Relaxed structures: ZrSeTe

In a sheet of ZrSeTe, every Zr atom was replaced by Ti, Mo, Sn or Hf. Each began in the structure of ZrSeTe, and the atoms and the in-plane lattice relaxed within its symmetry.

A sheet of ZrSeTe, relaxed in PBE (VASP):
3
Lattice="3.8886 0 0 -1.9443 3.3676 0 0 0 16.4244" pbc="T T F"
Se 0 0 6.532
Zr 0 2.245 8.014
Te 1.944 1.123 9.903

A sheet of MoSeTe, unstable to distortion according to a learned potential, relaxed in PBE (VASP):
3
Lattice="3.3817 0 0 -1.6908 2.9286 0 0 0 16.3173" pbc="T T F"
Se 0 0 6.346
Mo 0 1.952 7.983
Te 1.691 0.976 9.952

A sheet of TiSeTe, held on the lattice of ZrSeTe, relaxed in PBE (VASP):
3
Lattice="3.8885 0 0 -1.9443 3.3676 0 0 0 16.4244" pbc="T T F"
Se 0 0 6.706
Ti 0 2.245 7.985
Te 1.944 1.123 9.758
